Zr4N3 (I4/mmm)

Zr4N3 was derived from Nb4N3 (I4/mmm) by replacing Nb by Zr.

The geometry is from r2SCAN (our DFT code, 500 eV cutoff) under symmetry constraints. Single-point runs followed with the hybrid HSE06 (our DFT code). Values from PBEsol (our DFT code) follow a separate relaxation.

Computing times, on virtual CPUs of a shared Intel Xeon server
Method | k-points | One run
r2SCAN (our DFT code) | 11×11×11 | 92 s on 1 CPU
PBEsol (our DFT code) | 11×11×11 | 83 s on 1 CPU
OFR2 (VASP) | 11×11×11 | not given
MS2 (VASP) | 11×11×11 | not given
HSE06 (our DFT code) | 9×9×9 | 69 s on 8 CPUs
One run is the wall time to compute the 7-atom cell from scratch, at fixed geometry with those k-points, plus any analysis of its bands, orbitals and charges, which differs between methods.

The resistivity is only the part that phonons cause in a perfect, ordered crystal, by the Boltzmann equation with harmonic phonons and no thermal expansion. In tests, half of 74 compounds measured 1.1 to 2 times r2SCAN's value, or 1.2 to 2.1 times PBEsol's, in part from their defects. A quarter measured more, carbides often several times as much, and a few about a third less than was computed. The mean over directions is the inverse of the mean conductivity, and is near a polycrystal's value. HSE06 tends to make a metal's bands too wide and its moments too large, so a GGA is often nearer to measurement. The density of states is a broadened average over interpolated bands, and can be 20% or more from the value at the Fermi level itself.

The crystal is tetragonal (I4/mmm). Its primitive cell in POSCAR format:
Zr4N3
1.0
-2.2894 2.2894 4.6262
2.2894 -2.2894 4.6262
2.2894 2.2894 -4.6262
N Zr
3 4
Direct
0 0 0
0.75 0.25 0.5
0.25 0.75 0.5
0.5 0 0.5
0 0.5 0.5
0.2371 0.2371 0
0.7629 0.7629 0

Property | r2SCAN | HSE06 | PBEsol
Formation energy (eV/atom) | −1.685 | n/a | −1.686
Volume per atom (Å³) | 13.86 | n/a | 13.53
Resistivity from phonons at 300 K (mean over directions), in μΩ cm | 45.8 | n/a | 32.6
Bulk modulus (GPa) | n/a | n/a | 221
Density of states at E_F (states/eV per atom) | 0.48 | 0.37 | 0.49
Shear modulus (GPa) | n/a | n/a | 106

It has no band gap in r2SCAN, and the states at the Fermi level are mainly Zr d. It has none in HSE06 either.

At 0 K, r2SCAN finds no imaginary vibration in a supercell of 448 atoms.